Relaxed structures: LiO

The amount of W in LiO was varied, by putting it in place of one Li atom (site 1 of 2) in cells of 32 and 8 atoms. In each cell the atoms and the lattice relaxed.

LiO (P63/mmc), relaxed in SCAN+rVV10 (VASP):
{"group": "P6_3/mmc", "cell": {"a": 3.089, "c": 7.539}, "sites": [["Li", "2a", 0, 0, 0], ["Li", "2c", "1/3", "2/3", 0.25], ["O", "4f", "1/3", "2/3", 0.6476]]}

W substituting for Li (site 1 of 2) in LiO (P63/mmc), 6.25% W, relaxed in r2SCAN (VASP):
{"group": "P-3m1", "cell": {"a": 5.943, "c": 8.865}, "sites": [["Li", "1b", 0, 0, 0.5], ["Li", "2d", "1/3", "2/3", 0.7358], ["Li", "3e", 0, 0.5, 0], ["Li", "3f", 0, 0.5, 0.5], ["Li", "6i", 0.15, 0.3, 0.2732], ["O", "2d", "1/3", "2/3", 0.1513], ["O", "2d", "1/3", "2/3", 0.3118], ["O", "6i", 0.1562, 0.3124, 0.8791], ["O", "6i", 0.1653, 0.3306, 0.6046], ["W", "1a", 0, 0, 0]]}

W substituting for Li (site 1 of 2) in LiO (P63/mmc), 6.25% W, relaxed in PBEsol (VASP):
{"group": "P-3m1", "cell": {"a": 5.936, "c": 8.985}, "sites": [["Li", "1b", 0, 0, 0.5], ["Li", "2d", "1/3", "2/3", 0.7351], ["Li", "3e", 0, 0.5, 0], ["Li", "3f", 0, 0.5, 0.5], ["Li", "6i", 0.147, 0.2941, 0.2718], ["O", "2d", "1/3", "2/3", 0.1495], ["O", "2d", "1/3", "2/3", 0.305], ["O", "6i", 0.1562, 0.3124, 0.8803], ["O", "6i", 0.1666, 0.3331, 0.6045], ["W", "1a", 0, 0, 0]]}

W substituting for Li (site 1 of 2) in LiO (P63/mmc), 6.25% W, relaxed in LDA (GPAW):
{"group": "P-3m1", "cell": {"a": 5.887, "c": 8.881}, "sites": [["Li", "1b", 0, 0, 0.5], ["Li", "2d", "1/3", "2/3", 0.7362], ["Li", "3e", 0, 0.5, 0], ["Li", "3f", 0, 0.5, 0.5], ["Li", "6i", 0.1469, 0.2939, 0.2725], ["O", "2d", "1/3", "2/3", 0.149], ["O", "2d", "1/3", "2/3", 0.3038], ["O", "6i", 0.1558, 0.3116, 0.8804], ["O", "6i", 0.1667, 0.3335, 0.6045], ["W", "1a", 0, 0, 0]]}

W substituting for Li (site 1 of 2) in LiO (P63/mmc), 6.25% W, relaxed in SCAN+rVV10 (VASP):
{"group": "P-3m1", "cell": {"a": 5.919, "c": 8.746}, "sites": [["Li", "1b", 0, 0, 0.5], ["Li", "2d", "1/3", "2/3", 0.7375], ["Li", "3e", 0, 0.5, 0], ["Li", "3f", 0, 0.5, 0.5], ["Li", "6i", 0.1526, 0.3053, 0.2702], ["O", "2d", "1/3", "2/3", 0.1514], ["O", "2d", "1/3", "2/3", 0.3166], ["O", "6i", 0.1567, 0.3134, 0.8783], ["O", "6i", 0.1645, 0.329, 0.605], ["W", "1a", 0, 0, 0]]}
